Computed properties of Ti2ZrMoC4 (R3m)

The starting structure is that of ZrNb2VC4 (R3m), with Nb replaced by Ti and V replaced by Mo.

Method
r2SCAN: meta-GGA DFT (our DFT code), gave the structure
HSE06: hybrid DFT (our DFT code), at the r2SCAN geometry
PBEsol: plane-wave DFT (our DFT code), relaxed for itself
PET-OMAD-S: machine-learned potential, relaxed for itself

Computing times, on virtual CPUs of a shared AMD EPYC server
Method | k-points | One run
r2SCAN (our DFT code) | 12×12×12 | 2.2 min on 1 CPU
r2SCAN (VASP) | 12×12×12 | not given
PBEsol (our DFT code) | 12×12×12 | 76 s on 1 CPU
r2SCAN+D3(BJ) (our DFT code) | 12×12×12 | 84 s on 1 CPU
HSE06 (our DFT code) | 11×11×11 | 3.6 min on 12 CPUs
PET-OMAD-S | n/a | under 1 s on 1 CPU
PBEsol+DMFT (w2dynamics) | 12×12×12 | not given
One run is the wall time to compute the 8-atom cell from scratch, at fixed geometry with those k-points, plus any analysis of its bands, orbitals and charges, which differs between methods. DMFT's k-points and times are for primitive cells, which can have fewer atoms, and one run covers its bands and all the iterations of its loop.

The formation energy's elemental references include diamond-cubic C. HSE06 tends to make a metal's bands too wide and its moments too large, so a GGA is often nearer to measurement. The density of states is a broadened average over interpolated bands, and can be 20% or more from the value at the Fermi level itself.

Structure
data_Ti2ZrMoC4
_symmetry_space_group_name_H-M 'R3m'
_symmetry_Int_Tables_number 160
_cell_length_a 3.131
_cell_length_b 3.131
_cell_length_c 30.71
_cell_angle_alpha 90
_cell_angle_beta 90
_cell_angle_gamma 120
loop_
_atom_site_label
_atom_site_fract_x
_atom_site_fract_y
_atom_site_fract_z
C1 0 0 0.504
C2 0 0 0.2513
C3 0 0 0.9984
C4 0 0 0.7456
Ti1 0 0 0.878
Ti2 0 0 0.625
Zr1 0 0 0.1255
Mo1 0 0 0.3721

Properties
Property | r2SCAN | HSE06 | PBEsol | PET-OMAD-S
Formation energy (eV/atom) | −0.777 | n/a | −0.693 | −0.702
Volume per atom (Å³) | 10.86 | n/a | 10.61 | 10.60
Bulk modulus (GPa) | n/a | n/a | 280 | 254
Density of states at E_F (states/eV per atom) | 0.25 | 0.18 | 0.28 | n/a
Shear modulus (GPa) | n/a | n/a | 193 | 165
Debye temperature from elasticity (K) | n/a | n/a | 818 | 757

It has no band gap in r2SCAN, and the states at the Fermi level are mainly C p, Mo d and Ti d. It has none in HSE06 either. Dynamical mean-field theory (PBEsol+DMFT in w2dynamics; U = 3.2 eV and J = 0.53 eV on Mo d; U = 3.7 eV and J = 0.57 eV on Ti d) describes the paramagnet at 600 K. Such results depend on U and J. The paramagnet is a Fermi liquid. It has a mass enhancement of 1.1 and no large unscreened d moment.

Stability
At 0 K, PBEsol finds no imaginary vibration at the zone centre, though PET-OMAD-S finds it unstable, with imaginary vibration in a supercell of 32 atoms (down to 138i cm⁻¹).